Crystal record: ZrWCu6 (Pmm2)

This crystal was derived from ZrMoNi6 (Pmm2; itself made from TaNi3 by substitution) by replacing Ni by Cu, then replacing Mo by W.

Structure relaxed by PBE in the program VASP. Relaxed separately: the machine-learned potential MACE-MPA-0.

Computing times, on virtual CPUs of a shared server
Method | k-points | One run
PBE (VASP) | 8×6×8 | 2.6 min on 4 CPUs
MACE-MPA-0 | n/a | under 1 s on 1 CPU
One run is the wall time to compute the 8-atom cell from scratch, at fixed geometry with those k-points, plus any analysis of its bands, orbitals and charges, which differs between methods.

The density of states is a broadened average over interpolated bands, and can be 20% or more from the value at the Fermi level itself.

The crystal is orthorhombic (Pmm2). Its primitive cell in JSON:
{"lattice_angstrom": [[4.3233, 0.0, 0.0], [0.0, 5.7265, 0.0], [0.0, 0.0, 4.4419]], "species": ["Cu", "Cu", "Cu", "Cu", "Cu", "Cu", "Zr", "W"], "fractional": [[0.5, 0.0, 0.7142], [0.0, 0.5, 0.3198], [0.0, 0.271, 0.8205], [0.5, 0.269, 0.1684], [0.0, 0.729, 0.8205], [0.5, 0.731, 0.1684], [0.0, 0.0, 0.3218], [0.5, 0.5, 0.6663]]}

Property | PBE | MACE-MPA-0
Formation energy (eV/atom) | 0.115 | 0.107
Volume per atom (Å³) | 13.75 | 13.62
Bulk modulus (GPa) | n/a | 155
Density of states at E_F (states/eV per atom) | 0.38 | n/a

It has no band gap in PBE. The force field EAM disagrees on the bulk modulus, giving 101 GPa.

At 0 K, MACE-MPA-0 finds a vibration that is very soft or unstable. In PBE it is unstable against its elements.